Relaxed structures: SnPtO4

One point defect at a time was put into a sheet of SnPtO4: O vacancy (next to 1 Pt and 2 Sn); O vacancy (next to 2 Pt and 1 Sn); Sn vacancy. The perfect cell has 36 atoms. Its lattice was held, and the atoms relaxed.

A sheet of SnPtO4, relaxed in HSE06:
36
Lattice="10.8563 0 0 -5.4281 9.4261 0 0 0 14.9846" pbc="T T F"
O 1.761 0 6.525
O 7.189 0 6.525
O -0.847 1.571 6.548
O 4.581 1.571 6.548
O 1.761 3.142 6.525
O 7.189 3.142 6.525
O -0.847 4.713 6.548
O 4.581 4.713 6.548
O 1.761 6.284 6.525
O 7.189 6.284 6.525
O -0.847 7.855 6.548
O 4.581 7.855 6.548
Pt 0 0 7.492
Pt 5.428 0 7.492
Sn 2.714 1.571 7.492
Sn 8.142 1.571 7.492
Pt 0 3.142 7.492
Pt 5.428 3.142 7.492
Sn -2.714 4.713 7.492
Sn 2.714 4.713 7.492
Pt 0 6.284 7.492
Pt 5.428 6.284 7.492
Sn -2.714 7.855 7.492
Sn 2.714 7.855 7.492
O 0.847 1.571 8.437
O 6.276 1.571 8.437
O 0.847 4.713 8.437
O 6.276 4.713 8.437
O 0.847 7.855 8.437
O 6.276 7.855 8.437
O 3.667 0 8.46
O 9.095 0 8.46
O -1.761 3.142 8.46
O 3.667 3.142 8.46
O -1.761 6.284 8.46
O 3.667 6.284 8.46

A sheet of SnPtO4, relaxed in PBEsol:
36
Lattice="10.9057 0 0 -5.4528 9.4711 0 0 0 14.9846" pbc="T T F"
O 1.757 0 6.504
O 7.209 0 6.504
O -0.836 1.579 6.532
O 4.617 1.579 6.532
O 1.757 3.157 6.504
O 7.209 3.157 6.504
O -0.836 4.736 6.532
O 4.617 4.736 6.532
O 1.757 6.314 6.504
O 7.209 6.314 6.504
O -0.836 7.893 6.532
O 4.617 7.893 6.532
Pt 0 0 7.492
Pt 5.453 0 7.492
Sn 2.726 1.579 7.492
Sn 8.179 1.579 7.492
Pt 0 3.157 7.492
Pt 5.453 3.157 7.492
Sn -2.726 4.736 7.492
Sn 2.726 4.736 7.492
Pt 0 6.314 7.492
Pt 5.453 6.314 7.492
Sn -2.726 7.893 7.492
Sn 2.726 7.893 7.492
O 3.696 0 8.481
O 9.149 0 8.481
O 0.836 1.579 8.453
O 6.289 1.579 8.453
O -1.757 3.157 8.481
O 3.696 3.157 8.481
O 0.836 4.736 8.453
O 6.289 4.736 8.453
O -1.757 6.314 8.481
O 3.696 6.314 8.481
O 0.836 7.893 8.453
O 6.289 7.893 8.453

A sheet of SnPtO4, relaxed in r2SCAN:
36
Lattice="10.8933 0 0 -5.4466 9.4691 0 0 0 14.9846" pbc="T T F"
O 1.771 0 6.511
O 7.218 0 6.511
O -0.851 1.578 6.532
O 4.596 1.578 6.532
O 1.771 3.156 6.511
O 7.218 3.156 6.511
O -0.851 4.735 6.532
O 4.596 4.735 6.532
O 1.771 6.313 6.511
O 7.218 6.313 6.511
O -0.851 7.891 6.532
O 4.596 7.891 6.532
Pt 0 0 7.492
Pt 5.447 0 7.492
Sn 2.723 1.578 7.492
Sn 8.17 1.578 7.492
Pt 0 3.156 7.492
Pt 5.447 3.156 7.492
Sn -2.723 4.735 7.492
Sn 2.723 4.735 7.492
Pt 0 6.313 7.492
Pt 5.447 6.313 7.492
Sn -2.723 7.891 7.492
Sn 2.723 7.891 7.492
O 3.675 0 8.474
O 9.122 0 8.474
O 0.851 1.578 8.453
O 6.298 1.578 8.453
O -1.771 3.156 8.474
O 3.675 3.156 8.474
O 0.851 4.735 8.453
O 6.297 4.735 8.453
O -1.771 6.313 8.474
O 3.675 6.313 8.474
O 0.851 7.891 8.453
O 6.298 7.891 8.453

A sheet of SnPtO4, relaxed in r2SCAN+D3(BJ)-ATM:
36
Lattice="10.8764 0 0 -5.4382 9.4557 0 0 0 14.9846" pbc="T T F"
O 1.769 0 6.509
O 7.207 0 6.509
O -0.85 1.576 6.53
O 4.588 1.576 6.53
O 1.769 3.152 6.509
O 7.207 3.152 6.509
O -0.85 4.728 6.53
O 4.588 4.728 6.53
O 1.769 6.304 6.509
O 7.207 6.304 6.509
O -0.85 7.88 6.53
O 4.588 7.88 6.53
Pt 0 0 7.492
Pt 5.438 0 7.492
Sn 2.719 1.576 7.492
Sn 8.157 1.576 7.492
Pt 0 3.152 7.492
Pt 5.438 3.152 7.492
Sn -2.719 4.728 7.492
Sn 2.719 4.728 7.492
Pt 0 6.304 7.492
Pt 5.438 6.304 7.492
Sn -2.719 7.88 7.492
Sn 2.719 7.88 7.492
O 3.669 0 8.476
O 9.107 0 8.476
O 0.85 1.576 8.455
O 6.288 1.576 8.455
O -1.769 3.152 8.476
O 3.669 3.152 8.476
O 0.85 4.728 8.455
O 6.288 4.728 8.455
O -1.769 6.304 8.476
O 3.669 6.304 8.476
O 0.85 7.88 8.455
O 6.288 7.88 8.455

A neutral O vacancy (next to 1 Pt and 2 Sn) in a sheet of SnPtO4, 36-atom cell, relaxed in HSE06:
35
Lattice="10.8563 0 0 -5.4281 9.4261 0 0 0 14.9846" pbc="T T F"
O 7.152 0 6.495
O 4.523 1.574 6.519
O 1.768 3.137 6.506
O 7.201 3.093 6.516
O -0.839 4.684 6.517
O 4.589 4.743 6.517
O 1.773 6.333 6.516
O 7.197 6.289 6.506
O -0.905 7.852 6.519
O -0.798 1.547 6.604
O 4.63 7.879 6.604
Pt 5.398 0 7.445
Sn 8.152 4.669 7.448
Sn 2.724 4.757 7.448
Pt 0.166 0 7.509
Sn 8.163 1.523 7.55
Pt 0.016 3.142 7.499
Pt 5.426 3.142 7.452
Pt -0.002 6.284 7.452
Pt 5.444 6.284 7.499
Sn 2.735 7.903 7.55
Sn 2.708 1.643 7.565
Sn -2.72 7.783 7.565
O 3.594 0 8.384
O 6.222 1.571 8.398
O 0.868 4.745 8.403
O 6.297 4.681 8.403
O 0.794 7.855 8.398
O 0.914 1.628 8.497
O -1.744 3.144 8.458
O 3.68 3.193 8.453
O -1.748 6.233 8.453
O 3.684 6.282 8.458
O 6.342 7.798 8.497
O 8.83 0 8.633

A neutral O vacancy (next to 1 Pt and 2 Sn) in a sheet of SnPtO4, 36-atom cell, relaxed in PBEsol:
35
Lattice="10.9057 0 0 -5.4528 9.4711 0 0 0 14.9846" pbc="T T F"
O 7.192 0 6.484
O 4.579 1.57 6.501
O 1.742 3.149 6.486
O 7.218 3.126 6.499
O -0.837 4.722 6.511
O 4.616 4.749 6.511
O 1.765 6.345 6.499
O 7.195 6.322 6.486
O -0.874 7.901 6.501
O -0.776 1.553 6.582
O 4.677 7.918 6.582
Pt 0.143 0 7.532
Pt 5.433 0 7.458
Sn 8.204 1.546 7.527
Sn 2.689 1.595 7.522
Pt 5.445 3.146 7.46
Pt 0.008 3.165 7.506
Sn 8.181 4.714 7.465
Sn 2.728 4.757 7.465
Pt -0.008 6.325 7.46
Pt 5.461 6.306 7.506
Sn -2.764 7.876 7.522
Sn 2.751 7.925 7.527
O 3.674 0 8.441
O 6.26 1.575 8.422
O 6.296 4.703 8.431
O 0.843 4.768 8.431
O 0.808 7.896 8.422
O 0.879 1.646 8.528
O -1.751 3.165 8.481
O 3.688 3.163 8.453
O -1.765 6.308 8.453
O 3.702 6.307 8.481
O 6.332 7.825 8.528
O 9.012 0 8.575

A neutral O vacancy (next to 1 Pt and 2 Sn) in a sheet of SnPtO4, 36-atom cell, relaxed in r2SCAN:
35
Lattice="10.8933 0 0 -5.4466 9.4691 0 0 0 14.9846" pbc="T T F"
O 7.191 0 6.487
O 4.548 1.574 6.5
O 7.229 3.117 6.505
O 1.765 3.153 6.493
O -0.849 4.713 6.508
O 4.598 4.756 6.508
O 7.212 6.317 6.493
O 1.783 6.352 6.505
O -0.899 7.895 6.5
O -0.793 1.553 6.586
O 4.653 7.916 6.586
Pt 0.162 0 7.519
Pt 5.423 0 7.451
Sn 8.194 1.539 7.536
Sn 2.698 1.617 7.535
Pt 5.441 3.15 7.456
Pt 0.011 3.162 7.505
Sn 8.175 4.704 7.461
Sn 2.729 4.765 7.461
Pt -0.005 6.319 7.456
Pt 5.458 6.308 7.505
Sn -2.748 7.852 7.535
Sn 2.747 7.93 7.536
O 3.629 0 8.416
O 6.258 1.575 8.418
O 6.31 4.701 8.427
O 0.863 4.769 8.427
O 0.811 7.894 8.418
O 0.904 1.641 8.523
O -1.761 3.16 8.475
O 3.676 3.18 8.454
O -1.771 6.289 8.454
O 3.686 6.309 8.475
O 6.351 7.828 8.523
O 8.939 0 8.594

A neutral O vacancy (next to 1 Pt and 2 Sn) in a sheet of SnPtO4, 36-atom cell, relaxed in r2SCAN+D3(BJ)-ATM:
35
Lattice="10.8764 0 0 -5.4382 9.4557 0 0 0 14.9846" pbc="T T F"
O 7.182 0 6.486
O 4.541 1.571 6.499
O 1.761 3.148 6.491
O 7.219 3.114 6.503
O -0.848 4.708 6.507
O 4.59 4.748 6.507
O 1.78 6.342 6.503
O 7.2 6.308 6.491
O -0.897 7.885 6.499
O -0.791 1.551 6.583
O 4.647 7.904 6.583
Pt 0.162 0 7.52
Pt 5.415 0 7.452
Sn 8.182 1.538 7.535
Sn 2.692 1.611 7.533
Pt 5.432 3.144 7.457
Pt 0.01 3.158 7.505
Sn 8.162 4.698 7.461
Sn 2.724 4.757 7.461
Pt -0.006 6.311 7.457
Pt 5.449 6.298 7.505
Sn -2.746 7.844 7.533
Sn 2.744 7.918 7.535
O 3.626 0 8.421
O 6.25 1.573 8.42
O 6.299 4.693 8.43
O 0.861 4.763 8.43
O 0.812 7.883 8.42
O 0.901 1.641 8.527
O -1.759 3.157 8.478
O 3.669 3.173 8.455
O -1.77 6.283 8.455
O 3.679 6.299 8.478
O 6.339 7.815 8.527
O 8.933 0 8.591

A neutral O vacancy (next to 2 Pt and 1 Sn) in a sheet of SnPtO4, 36-atom cell, relaxed in HSE06:
35
Lattice="10.8563 0 0 -5.4281 9.4261 0 0 0 14.9846" pbc="T T F"
O 1.781 0.038 6.482
O -0.861 1.571 6.477
O 4.628 1.571 6.505
O 1.781 3.104 6.482
O 7.18 3.163 6.526
O 1.752 9.405 6.526
O 4.574 4.723 6.586
O -0.857 4.767 6.557
O 1.757 6.277 6.556
O 7.185 6.291 6.556
O -0.854 7.845 6.586
O 4.572 7.801 6.557
Sn 2.757 1.571 7.35
Pt 0.001 0.106 7.462
Sn 8.117 1.571 7.469
Pt 0.001 3.036 7.462
Pt 5.431 3.148 7.499
Sn -2.699 4.716 7.516
Sn 2.697 4.708 7.524
Pt -0.001 6.272 7.529
Pt 5.427 6.296 7.529
Sn -2.731 7.861 7.524
Sn 2.729 7.853 7.516
Pt 0.003 9.421 7.499
O 3.642 0.042 8.443
O 9.103 0.046 8.434
O 6.276 1.571 8.432
O -1.753 3.096 8.434
O 3.642 3.1 8.443
O 0.847 4.661 8.433
O 6.275 7.907 8.433
O 6.284 4.701 8.463
O -1.765 6.288 8.498
O 3.663 6.28 8.498
O 0.856 7.867 8.463

A neutral O vacancy (next to 2 Pt and 1 Sn) in a sheet of SnPtO4, 36-atom cell, relaxed in PBEsol:
35
Lattice="10.9057 0 0 -5.4528 9.4711 0 0 0 14.9846" pbc="T T F"
O 1.785 0.033 6.45
O -0.839 1.579 6.466
O 4.635 1.579 6.521
O 1.785 3.124 6.45
O 7.194 3.173 6.514
O -0.842 4.793 6.534
O 1.754 6.313 6.528
O 7.206 6.315 6.528
O 4.611 7.835 6.534
O 1.741 9.455 6.514
O 4.611 4.741 6.565
O -0.842 7.887 6.565
Sn 2.728 1.579 7.402
Pt 0.012 0.099 7.457
Sn 8.157 1.579 7.475
Pt 0.012 3.058 7.457
Pt 5.446 3.159 7.508
Sn -2.712 4.734 7.515
Sn 2.711 4.732 7.511
Pt 0 6.304 7.521
Pt 5.453 6.324 7.521
Sn -2.742 7.896 7.511
Sn 2.741 7.894 7.515
Pt -0.007 9.469 7.508
O 0.837 4.687 8.439
O 6.29 7.941 8.439
O 3.667 0.029 8.479
O 9.17 0.044 8.453
O 6.286 1.579 8.458
O -1.736 3.113 8.453
O 3.667 3.128 8.479
O 6.296 4.729 8.477
O -1.758 6.317 8.511
O 3.695 6.312 8.511
O 0.843 7.899 8.477

A neutral O vacancy (next to 2 Pt and 1 Sn) in a sheet of SnPtO4, 36-atom cell, relaxed in r2SCAN:
35
Lattice="10.8933 0 0 -5.4466 9.4691 0 0 0 14.9846" pbc="T T F"
O 1.795 0.034 6.463
O -0.858 1.578 6.466
O 4.628 1.578 6.506
O 1.795 3.122 6.463
O 7.206 3.175 6.516
O -0.858 4.793 6.538
O 1.767 6.309 6.538
O 7.214 6.317 6.538
O 4.588 7.833 6.538
O 1.759 9.451 6.516
O 4.589 4.742 6.568
O -0.857 7.884 6.568
Sn 2.745 1.578 7.38
Pt 0.008 0.104 7.462
Sn 8.147 1.578 7.471
Pt 0.008 3.052 7.462
Pt 5.445 3.16 7.504
Sn -2.709 4.735 7.515
Sn 2.707 4.73 7.516
Pt -0.001 6.302 7.525
Pt 5.446 6.323 7.525
Sn -2.739 7.895 7.516
Sn 2.738 7.89 7.515
Pt -0.002 9.465 7.504
O 9.137 0.043 8.447
O -1.757 3.113 8.447
O 0.85 4.684 8.444
O 6.297 7.941 8.444
O 3.649 0.035 8.465
O 6.297 1.578 8.453
O 3.649 3.121 8.465
O 6.306 4.725 8.478
O -1.774 6.317 8.508
O 3.673 6.309 8.508
O 0.859 7.9 8.478

A neutral O vacancy (next to 2 Pt and 1 Sn) in a sheet of SnPtO4, 36-atom cell, relaxed in r2SCAN+D3(BJ)-ATM:
35
Lattice="10.8764 0 0 -5.4382 9.4557 0 0 0 14.9846" pbc="T T F"
O 1.794 0.031 6.457
O -0.858 1.576 6.462
O 4.617 1.576 6.508
O 1.794 3.121 6.457
O 7.194 3.17 6.516
O -0.856 4.784 6.537
O 1.765 6.301 6.536
O 7.204 6.307 6.536
O 4.583 7.824 6.537
O 1.756 9.438 6.516
O 4.583 4.735 6.566
O -0.855 7.872 6.566
Sn 2.733 1.576 7.385
Pt 0.01 0.105 7.461
Sn 8.134 1.576 7.472
Pt 0.01 3.046 7.461
Pt 5.435 3.155 7.505
Sn -2.704 4.728 7.516
Sn 2.704 4.724 7.515
Pt 0 6.293 7.525
Pt 5.438 6.315 7.525
Sn -2.734 7.884 7.515
Sn 2.734 7.88 7.516
Pt -0.003 9.452 7.505
O 9.124 0.044 8.449
O -1.753 3.107 8.449
O 0.851 4.677 8.445
O 6.289 7.931 8.445
O 3.641 0.034 8.468
O 6.286 1.576 8.456
O 3.641 3.118 8.468
O 6.296 4.719 8.48
O -1.771 6.307 8.509
O 3.667 6.3 8.509
O 0.858 7.889 8.48

A neutral Sn vacancy in a sheet of SnPtO4, 36-atom cell, spin-polarized, relaxed in HSE06:
35
Lattice="10.8563 0 0 -5.4281 9.4261 0 0 0 14.9846" pbc="T T F"
O 7.2 0 6.536
O -0.845 1.571 6.521
O 4.854 1.571 6.453
O 7.2 3.142 6.536
O 1.603 3.2 6.479
O 4.587 4.695 6.536
O 1.767 6.258 6.538
O 7.196 6.31 6.538
O -0.841 7.873 6.536
O -3.825 9.368 6.479
O -0.843 4.715 6.555
O 4.585 7.853 6.555
Pt 0.013 0.028 7.496
Pt 5.415 0.028 7.488
Sn 8.142 1.571 7.492
Pt 0.013 3.114 7.496
Pt 5.415 3.114 7.488
Sn 2.714 4.64 7.492
Sn -2.714 4.734 7.492
Pt 0 6.284 7.492
Pt 5.428 6.284 7.492
Sn 2.714 7.835 7.492
Sn -2.714 7.928 7.492
O 9.084 0 8.448
O -1.772 3.142 8.448
O 0.841 4.695 8.449
O 6.272 4.715 8.429
O -1.767 6.31 8.446
O 3.661 6.258 8.446
O 0.843 7.853 8.429
O 6.269 7.873 8.449
O 0.574 1.571 8.532
O 6.273 1.571 8.464
O 3.825 3.2 8.506
O -1.603 9.368 8.506

A neutral Sn vacancy in a sheet of SnPtO4, 36-atom cell, spin-polarized, relaxed in PBEsol (doubtful):
35
Lattice="10.9057 0 0 -5.4528 9.4711 0 0 0 14.9846" pbc="T T F"
O 4.871 1.579 6.446
O 7.234 0.002 6.509
O -0.828 1.579 6.522
O 1.62 3.237 6.487
O 7.234 3.155 6.509
O 4.629 4.73 6.498
O 1.764 6.3 6.524
O 7.217 6.328 6.524
O -0.824 7.898 6.498
O -3.833 9.391 6.487
O -0.817 4.727 6.556
O 4.635 7.902 6.556
Pt 0.022 0.026 7.52
Pt 5.431 0.026 7.465
Sn 8.179 1.579 7.492
Pt 0.022 3.131 7.52
Pt 5.431 3.131 7.465
Sn 2.726 4.656 7.492
Sn -2.726 4.754 7.492
Pt 0 6.314 7.492
Pt 5.453 6.314 7.492
Sn 2.726 7.874 7.492
Sn -2.726 7.972 7.492
O 6.27 4.727 8.429
O 0.817 7.902 8.429
O 9.125 0.002 8.476
O 0.582 1.579 8.538
O 6.28 1.579 8.462
O -1.781 3.155 8.476
O 3.833 3.237 8.497
O 0.824 4.73 8.486
O -1.764 6.328 8.46
O 3.689 6.3 8.46
O 6.277 7.898 8.486
O -1.62 9.391 8.497

A neutral Sn vacancy in a sheet of SnPtO4, 36-atom cell, spin-polarized, relaxed in r2SCAN:
35
Lattice="10.8933 0 0 -5.4466 9.4691 0 0 0 14.9846" pbc="T T F"
O 4.869 1.578 6.439
O 7.233 -0.001 6.521
O -0.85 1.578 6.508
O 1.619 3.215 6.472
O 7.233 3.157 6.521
O -0.842 4.734 6.545
O 4.605 4.72 6.515
O 1.778 6.288 6.528
O 7.225 6.337 6.528
O -0.841 7.906 6.515
O 4.605 7.891 6.545
O -3.828 9.411 6.472
Pt 0.015 0.026 7.499
Pt 5.432 0.026 7.485
Sn 8.17 1.578 7.492
Pt 0.015 3.13 7.499
Pt 5.432 3.13 7.485
Sn 2.723 4.651 7.492
Sn -2.723 4.757 7.492
Pt 0 6.313 7.492
Pt 5.447 6.313 7.492
Sn 2.723 7.868 7.492
Sn -2.723 7.975 7.492
O 6.288 4.734 8.44
O 0.842 7.891 8.44
O 9.107 -0.001 8.463
O 0.578 1.578 8.546
O 6.297 1.578 8.477
O -1.786 3.157 8.463
O 3.828 3.215 8.513
O 0.841 4.72 8.47
O -1.778 6.337 8.457
O 3.668 6.288 8.457
O 6.288 7.906 8.47
O -1.619 9.411 8.513

A neutral Sn vacancy in a sheet of SnPtO4, 36-atom cell, spin-polarized, relaxed in r2SCAN+D3(BJ)-ATM:
35
Lattice="10.8764 0 0 -5.4382 9.4557 0 0 0 14.9846" pbc="T T F"
O 4.858 1.576 6.438
O -0.849 1.576 6.506
O 1.618 3.207 6.47
O 7.221 3.153 6.519
O -0.84 4.727 6.543
O 4.598 4.713 6.514
O 1.776 6.279 6.525
O 7.214 6.329 6.525
O -0.841 7.895 6.514
O 4.598 7.88 6.543
O -3.82 9.4 6.47
O 1.783 9.455 6.519
Pt 0.016 0.026 7.499
Pt 5.423 0.026 7.486
Sn 8.157 1.576 7.492
Pt 0.016 3.126 7.499
Pt 5.423 3.126 7.486
Sn 2.719 4.643 7.492
Sn -2.719 4.751 7.492
Pt 0 6.304 7.492
Pt 5.438 6.304 7.492
Sn 2.719 7.857 7.492
Sn -2.719 7.964 7.492
O 6.279 4.727 8.442
O 0.84 7.88 8.442
O 0.58 1.576 8.547
O 6.287 1.576 8.479
O -1.783 3.153 8.465
O 3.82 3.207 8.514
O 0.841 4.713 8.471
O -1.776 6.329 8.459
O 3.662 6.279 8.459
O 6.279 7.895 8.471
O -1.618 9.4 8.514
O 3.655 9.455 8.465
